Trigonal NaLaIn2I6 from first principles

The starting structure is a calculated one from the Alexandria database (agm004962790).

HSE06: hybrid DFT (VASP), gave the structure
r2SCAN: meta-GGA DFT (VASP), relaxed for itself
PET-OMat-S: machine-learned potential, relaxed for itself

Computing times, on virtual CPUs of a shared AMD EPYC server
Method | k-points | One run
HSE06 (VASP) | 2×2×2 | 7.4 min on 6 CPUs
r2SCAN (VASP) | 4×4×4 | 5.8 min on 2 CPUs
r2SCAN-L (VASP) | 4×4×4 | 20 min on 1 CPU
SCAN (VASP) | 4×4×4 | 29 min on 1 CPU
Hartree-Fock (VASP) | 2×2×2 | 6.8 min on 4 CPUs
PET-OMat-S | n/a | under 1 s on 1 CPU
One run is the wall time to compute the 10-atom cell from scratch, at fixed geometry with those k-points, plus any analysis of its bands, orbitals and charges, which differs between methods. Semilocal runs correct the energies, forces and stresses of HSE06 (VASP) for a coarse k-mesh, and a single run's time leaves them out.

Spin-orbit coupling is left out of the properties listed below, though the crystal holds I. The formation energy's elemental references include the I2 molecule. The HSE06 k-mesh is coarse, which can put its gap about 0.05 eV off.

Property | Method and value
Band gap (eV) | HSE06 gives 3.42, r2SCAN gives 2.79
Formation energy (eV/atom) | HSE06 gives −1.246, r2SCAN gives −1.335, PET-OMat-S gives −1.182
Volume per atom (Å³) | HSE06 gives 46.41, r2SCAN gives 45.39, PET-OMat-S gives 46.84
Bulk modulus (GPa) | PET-OMat-S gives 11
Harmonic-mean electron mass (m_e) | HSE06 gives 1.618
Harmonic-mean hole mass (m_e) | HSE06 gives 1.20, r2SCAN gives 1.35

In HSE06 the gap is indirect; the valence edge is mainly I p and In s. Hartree-Fock typically makes a semiconductor's gap 5.9 eV too wide. Hartree-Fock in the program VASP disagrees on the band gap, giving 8.54 eV.

At 0 K, PET-OMat-S finds no imaginary vibration in a supercell of 80 atoms.

data_NaLaIn2I6
_symmetry_space_group_name_H-M 'R3'
_symmetry_Int_Tables_number 146
_cell_length_a 8.551
_cell_length_b 8.551
_cell_length_c 21.987
_cell_angle_alpha 90
_cell_angle_beta 90
_cell_angle_gamma 120
loop_
_atom_site_label
_atom_site_fract_x
_atom_site_fract_y
_atom_site_fract_z
Na1 0 0 0.0007
In1 0 0 0.2951
In2 0 0 0.7988
I1 0.3989 0.0076 0.2383
I2 0.2932 0.3578 0.0717
La1 0 0 0.4957